Relaxed structures: NbReSi

One point defect at a time was put into NbReSi: Si vacancy (9-fold site); Si vacancy (6-fold site); Re-on-Si antisite (6-fold site). The perfect cell has 27 atoms. Its lattice was held, and the atoms relaxed.

NbReSi (P31m), relaxed in PBE:
{"group": "P31m", "cell": {"a": 6.872, "c": 3.309}, "sites": [["Nb", "3c", 0, 0.5982, 0.4996], ["Re", "3c", 0, 0.2587, 0.0005], ["Si", "1a", 0, 0, 0.5006], ["Si", "2b", "1/3", "2/3", 0.9996]]}

A neutral Si vacancy (9-fold site) in NbReSi (P31m), 27-atom cell, relaxed in PBE:
{"group": "R3", "cell": {"a": 11.903, "c": 9.927}, "sites": [["Nb", "9b", 0.1929, 0.129, 0.1747], ["Nb", "9b", 0.1931, 0.1285, 0.492], ["Nb", "9b", 0.1966, 0.1322, 0.8339], ["Re", "9b", 0.0845, 0.5044, 0.9988], ["Re", "9b", 0.0852, 0.5049, 0.6675], ["Re", "9b", 0.086, 0.5053, 0.3332], ["Si", "3a", 0, 0, 0.0062], ["Si", "3a", 0, 0, 0.6602], ["Si", "9b", 0.0009, 0.3339, 0.4998], ["Si", "9b", 0.0012, 0.669, 0.6667]]}

A neutral Si vacancy (6-fold site) in NbReSi (P31m), 27-atom cell, relaxed in PBE:
{"group": "R3m", "cell": {"a": 11.903, "c": 9.927}, "sites": [["Nb", "9b", 0.1981, 0.3961, 0.8323], ["Nb", "9b", 0.1985, 0.397, 0.1658], ["Nb", "9b", 0.2047, 0.4093, 0.5005], ["Re", "9b", 0.0833, 0.1666, 0.993], ["Re", "9b", 0.0839, 0.1678, 0.6738], ["Re", "9b", 0.0847, 0.1694, 0.3347], ["Si", "3a", 0, 0, 0.164], ["Si", "3a", 0, 0, 0.5055], ["Si", "18c", 0.0004, 0.3329, 0.6662]]}

A neutral Re-on-Si antisite (6-fold site) in NbReSi (P31m), 27-atom cell, relaxed in PBE:
{"group": "R3m", "cell": {"a": 11.903, "c": 9.927}, "sites": [["Nb", "9b", 0.193, 0.3861, 0.8361], ["Nb", "9b", 0.2, 0.4, 0.166], ["Nb", "9b", 0.2047, 0.4094, 0.5006], ["Re", "3a", 0, 0, 0.836], ["Re", "9b", 0.0848, 0.1696, 0.6449], ["Re", "9b", 0.086, 0.1719, 0.0206], ["Re", "9b", 0.0894, 0.1788, 0.3314], ["Si", "3a", 0, 0, 0.1793], ["Si", "3a", 0, 0, 0.4828], ["Si", "18c", 0.0013, 0.3371, 0.3339]]}
